Crystal record: KNa3I4 (Cmmm)

KNa3I4 was derived from KTl3I4 (Cmmm) by replacing Tl by Na.

Method
PBEsol: plane-wave DFT (VASP), gave the structure
HSE06: hybrid DFT (VASP), relaxed for itself
SevenNet-0: machine-learned potential, relaxed for itself

Computing times, on virtual CPUs of a shared Intel Xeon server
Method | k-points | One run
PBEsol (VASP) | 3×3×5 | 78 s on 1 CPU
r2SCAN (VASP) | 3×3×5 | 2.3 min on 1 CPU
r2SCAN-L (VASP) | 3×3×5 | 1.7 min on 1 CPU
CAM-B3LYP (VASP) | 2×2×3 | 3.5 min on 2 CPUs
HSE06 (VASP) | 2×2×4 | 1.7 min on 12 CPUs
SevenNet-0 | n/a | under 1 s on 1 CPU
One run is the wall time to compute the 8-atom cell from scratch, at fixed geometry with those k-points, plus any analysis of its bands, orbitals and charges, which differs between methods. Semilocal runs correct the energies, forces and stresses of HSE06 (VASP) for a coarse k-mesh, and a single run's time leaves them out.

Spin-orbit coupling is left out of the properties listed below, though the crystal holds I. The formation energy's elemental references include the I2 molecule. The HSE06 k-mesh is coarse, which can put its gap about 0.05 eV off.

Structure
data_KNa3I4
_symmetry_space_group_name_H-M 'Cmmm'
_symmetry_Int_Tables_number 65
_cell_length_a 9.307
_cell_length_b 13.123
_cell_length_c 4.629
_cell_angle_alpha 90
_cell_angle_beta 90
_cell_angle_gamma 90
loop_
_atom_site_label
_atom_site_fract_x
_atom_site_fract_y
_atom_site_fract_z
K1 0 0 0
I1 0.2666 0 0.5
I2 0 0.2582 0
Na1 0 0.5 0
Na2 0.25 0.25 0.5

K has 6 I at 3.39 Å; Na has 6 I at 3.17 to 3.28 Å.

Properties
Method | Band gap (eV) | Formation energy (eV/atom) | Volume per atom (Å³) | Bulk modulus (GPa)
PBEsol | 3.52 | −1.454 | 35.34 | 16
HSE06 | 4.56 | −1.505 | 36.91 | n/a
SevenNet-0 | n/a | −1.436 | 37.39 | 12

In PBEsol the gap is direct; the valence edge is mainly I p; the conduction edge is mainly I s and Na s. CAM-B3LYP typically makes a semiconductor's gap 2.5 eV too wide. The hybrid CAM-B3LYP in the program VASP disagrees on the band gap, giving 7.38 eV.

Stability
At 0 K, PBEsol finds no imaginary vibration at the zone centre.